Relaxed structures: Ge3Si3N8

One point defect at a time was put into Ge3Si3N8: N vacancy (site 3 of 4); Si vacancy (4-fold site). The perfect cell has 28 atoms. Its lattice was held, and the atoms relaxed.

A neutral N vacancy (site 3 of 4) in Ge3Si3N8 (Imm2), 28-atom cell, spin-polarized, relaxed in PBE (VASP):
27
Lattice="0 0 5.6791 0 -5.7034 0 8.0516 0 0" pbc="T T T"
N 7.12 -4.409 0
Ge 1.133 -4.266 0
Ge 6.006 -2.875 0
N 3.004 -1.614 0
Ge 0.975 -1.436 0
N 7.079 -1.285 0
Si 4.067 -0.044 0
N 0.894 -5.701 1.338
Si 7.058 -5.683 1.408
N 1.091 -2.812 1.429
N 4.852 -2.902 1.481
Si 2.964 -2.757 1.474
N 5.162 -0.046 1.457
Ge 1.975 -5.677 2.84
N 7.043 -4.366 2.84
Ge 5.006 -4.316 2.84
N 3.028 -4.116 2.84
Si 0.006 -2.846 2.84
N 3.069 -1.518 2.84
Ge 5.077 -1.453 2.84
N 7.052 -1.344 2.84
N 4.852 -2.902 4.198
Si 2.964 -2.757 4.205
N 5.162 -0.046 4.222
N 0.894 -5.701 4.341
Si 7.058 -5.683 4.271
N 1.091 -2.812 4.25
